Relaxed structures: Tl

In pure Tl, every Tl atom was replaced by Al, Ag or Cd. Each began in the structure of Tl, and the atoms and the lattice relaxed within its symmetry.

Tl (P63/mmc), relaxed in r2SCAN+D3(BJ) (GPAW):
{"group": "P6_3/mmc", "cell": {"a": 3.533, "c": 5.386}, "sites": [["Tl", "2c", "1/3", "2/3", 0.25]]}

Tl (P63/mmc), relaxed in revPBE+D3(BJ) (CP2K):
{"group": "P6_3/mmc", "cell": {"a": 3.54, "c": 5.445}, "sites": [["Tl", "2c", "1/3", "2/3", 0.25]]}

Al (P63/mmc), relaxed in revPBE+D3(BJ) (CP2K):
{"group": "P6_3/mmc", "cell": {"a": 2.765, "c": 4.592}, "sites": [["Al", "2c", "1/3", "2/3", 0.25]]}

Ag (P63/mmc), relaxed in revPBE+D3(BJ) (CP2K):
{"group": "P6_3/mmc", "cell": {"a": 2.854, "c": 4.657}, "sites": [["Ag", "2c", "1/3", "2/3", 0.25]]}

Cd (P63/mmc), relaxed in r2SCAN+D3(BJ) (GPAW):
{"group": "P6_3/mmc", "cell": {"a": 2.93, "c": 5.707}, "sites": [["Cd", "2c", "1/3", "2/3", 0.25]]}

Cd (P63/mmc), relaxed in revPBE+D3(BJ) (CP2K):
{"group": "P6_3/mmc", "cell": {"a": 2.946, "c": 5.599}, "sites": [["Cd", "2c", "1/3", "2/3", 0.25]]}
